Relaxed structures: AlN

A uniaxial stress strained AlN along [0001]. Positive strain is tensile. The atoms and the rest of the lattice relaxed, so that the only stress is the imposed one.

AlN (P63mc), -2% uniaxial strain along [0001], relaxed in PBE (VASP):
{"group": "P6_3mc", "cell": {"a": 3.142, "c": 4.916}, "sites": [["Al", "2b", "1/3", "2/3", 0.9968], ["N", "2b", "1/3", "2/3", 0.3832]]}

AlN (P63mc), -1% uniaxial strain along [0001], relaxed in PBE (VASP):
{"group": "P6_3mc", "cell": {"a": 3.135, "c": 4.966}, "sites": [["Al", "2b", "1/3", "2/3", 0.9981], ["N", "2b", "1/3", "2/3", 0.3819]]}

AlN (P63mc), +1% uniaxial strain along [0001], relaxed in PBE (VASP):
{"group": "P6_3mc", "cell": {"a": 3.123, "c": 5.067}, "sites": [["Al", "2b", "1/3", "2/3", 0.0003], ["N", "2b", "1/3", "2/3", 0.3797]]}

AlN (P63mc), +2% uniaxial strain along [0001], relaxed in PBE (VASP):
{"group": "P6_3mc", "cell": {"a": 3.117, "c": 5.117}, "sites": [["Al", "2b", "1/3", "2/3", 0.0012], ["N", "2b", "1/3", "2/3", 0.3788]]}

AlN (P63mc), +2% uniaxial strain along [0001], other dimensions held, relaxed in PBE (VASP):
{"group": "P6_3mc", "cell": {"a": 3.129, "c": 5.117}, "sites": [["Al", "2b", "1/3", "2/3", 0.0009], ["N", "2b", "1/3", "2/3", 0.3791]]}
